Computed properties of Ga2AlN2As (Imm2)

Ga2AlN2As was derived from Ga2AlP2As (Imm2; itself made from GaP by substitution) by replacing P by N.

We optimised the atoms and lattice with plane-wave r2SCAN in our DFT code, keeping the symmetry. For comparison we relaxed it with PBEsol (VASP) and the machine-learned potential PET-OMat-S.

Computing times, on virtual CPUs of a shared AMD EPYC server
Method | k-points | One run
r2SCAN (our DFT code) | 10×10×10 | 79 s on 1 CPU
PBEsol (VASP) | 10×10×10 | not given
HSE06 (our DFT code) | 10×10×10 | 61 s on 8 CPUs
PET-OMat-S | n/a | under 1 s on 1 CPU
One run is the wall time to compute the 6-atom cell from scratch, at fixed geometry with those k-points, plus any analysis of its bands, orbitals and charges, which differs between methods.

The hardness isn't simulated, but is estimated as 0.151 times the shear modulus, by Teter's empirical rule. In tests on known covalent crystals, that was typically within 20% of the measured hardness, and at times 50% off. It leaves out the hardening of real samples by alloying, dopants and other defects. The density of states is a broadened average over interpolated bands, and can be 20% or more from the value at the Fermi level itself.

The crystal is orthorhombic (Imm2). Its primitive cell in extended XYZ format, in Å:
6
Lattice="-3.439 0 0 0 0 -4.8428 1.7195 -5.1326 -2.4214" pbc="T T T"
Al 0 0 -0.391
N 0 -1.743 -1.183
N -1.719 -3.389 -3.604
Ga -1.719 -1.955 -2.256
Ga 0 -3.178 -4.678
As -1.72 0 -3.626

Property | r2SCAN | PBEsol | PET-OMat-S
Formation energy (eV/atom) | −0.530 | −0.466 | −0.417
Volume per atom (Å³) | 14.25 | 14.21 | 14.70
Bulk modulus (GPa) | n/a | 128 | 113
Vickers hardness estimate (GPa) | n/a | 10.6 | 9.9
Density of states at E_F (states/eV per atom) | 0.03 | 0.07 | n/a
Shear modulus (GPa) | n/a | 70 | 65
Debye temperature from elasticity (K) | n/a | 500 | 484
Highest phonon at Γ (cm⁻¹) | n/a | 640 | 630

It has no band gap in r2SCAN.

At 0 K, PBEsol finds no imaginary vibration at the zone centre.